Relaxed structures: Co6CuAg

Hydrostatic pressure was applied to Co6CuAg. The atoms and the lattice relaxed at each pressure.

Co6CuAg (Pmm2), at 2.5 GPa, spin-polarized, relaxed in r2SCAN:
{"group": "Pmm2", "cell": {"a": 4.099, "b": 5.157, "c": 4.384}, "sites": [["Ag", "1a", 0, 0, 0.6673], ["Co", "1b", 0, 0.5, 0.6687], ["Co", "1c", 0.5, 0, 0.2961], ["Co", "2g", 0, 0.2659, 0.1674], ["Co", "2h", 0.5, 0.2686, 0.8453], ["Cu", "1d", 0.5, 0.5, 0.3423]]}

Co6CuAg (Pmm2), at 2.5 GPa, spin-polarized, relaxed in PBEsol:
{"group": "Pmm2", "cell": {"a": 4.061, "b": 5.065, "c": 4.362}, "sites": [["Ag", "1a", 0, 0, 0.6638], ["Co", "1b", 0, 0.5, 0.6697], ["Co", "1c", 0.5, 0, 0.3017], ["Co", "2g", 0, 0.2659, 0.1659], ["Co", "2h", 0.5, 0.2646, 0.8441], ["Cu", "1d", 0.5, 0.5, 0.3447]]}

Co6CuAg (Pmm2), at 5 GPa, spin-polarized, relaxed in r2SCAN:
{"group": "Pmm2", "cell": {"a": 4.085, "b": 5.129, "c": 4.367}, "sites": [["Ag", "1a", 0, 0, 0.6673], ["Co", "1b", 0, 0.5, 0.6686], ["Co", "1c", 0.5, 0, 0.2976], ["Co", "2g", 0, 0.2654, 0.1675], ["Co", "2h", 0.5, 0.2679, 0.8448], ["Cu", "1d", 0.5, 0.5, 0.3421]]}

Co6CuAg (Pmm2), at 5 GPa, spin-polarized, relaxed in PBEsol:
{"group": "Pmm2", "cell": {"a": 4.047, "b": 5.045, "c": 4.345}, "sites": [["Ag", "1a", 0, 0, 0.6639], ["Co", "1b", 0, 0.5, 0.6695], ["Co", "1c", 0.5, 0, 0.3028], ["Co", "2g", 0, 0.2656, 0.1659], ["Co", "2h", 0.5, 0.2642, 0.8438], ["Cu", "1d", 0.5, 0.5, 0.3444]]}

Co6CuAg (Pmm2), at 7.5 GPa, spin-polarized, relaxed in r2SCAN:
{"group": "Pmm2", "cell": {"a": 4.072, "b": 5.102, "c": 4.351}, "sites": [["Ag", "1a", 0, 0, 0.6672], ["Co", "1b", 0, 0.5, 0.6684], ["Co", "1c", 0.5, 0, 0.299], ["Co", "2g", 0, 0.2649, 0.1675], ["Co", "2h", 0.5, 0.2673, 0.8443], ["Cu", "1d", 0.5, 0.5, 0.3419]]}

Co6CuAg (Pmm2), at 7.5 GPa, spin-polarized, relaxed in PBEsol:
{"group": "Pmm2", "cell": {"a": 4.033, "b": 5.026, "c": 4.329}, "sites": [["Ag", "1a", 0, 0, 0.664], ["Co", "1b", 0, 0.5, 0.6692], ["Co", "1c", 0.5, 0, 0.3037], ["Co", "2g", 0, 0.2654, 0.1659], ["Co", "2h", 0.5, 0.2638, 0.8435], ["Cu", "1d", 0.5, 0.5, 0.3442]]}

Co6CuAg (Pmm2), at 10 GPa, spin-polarized, relaxed in r2SCAN:
{"group": "Pmm2", "cell": {"a": 4.059, "b": 5.076, "c": 4.337}, "sites": [["Ag", "1a", 0, 0, 0.6671], ["Co", "1b", 0, 0.5, 0.6683], ["Co", "1c", 0.5, 0, 0.3003], ["Co", "2g", 0, 0.2645, 0.1674], ["Co", "2h", 0.5, 0.2666, 0.8439], ["Cu", "1d", 0.5, 0.5, 0.3417]]}

Co6CuAg (Pmm2), at 10 GPa, spin-polarized, relaxed in PBEsol:
{"group": "Pmm2", "cell": {"a": 4.02, "b": 5.008, "c": 4.314}, "sites": [["Ag", "1a", 0, 0, 0.6641], ["Co", "1b", 0, 0.5, 0.669], ["Co", "1c", 0.5, 0, 0.3045], ["Co", "2g", 0, 0.2652, 0.1659], ["Co", "2h", 0.5, 0.2635, 0.8432], ["Cu", "1d", 0.5, 0.5, 0.344]]}
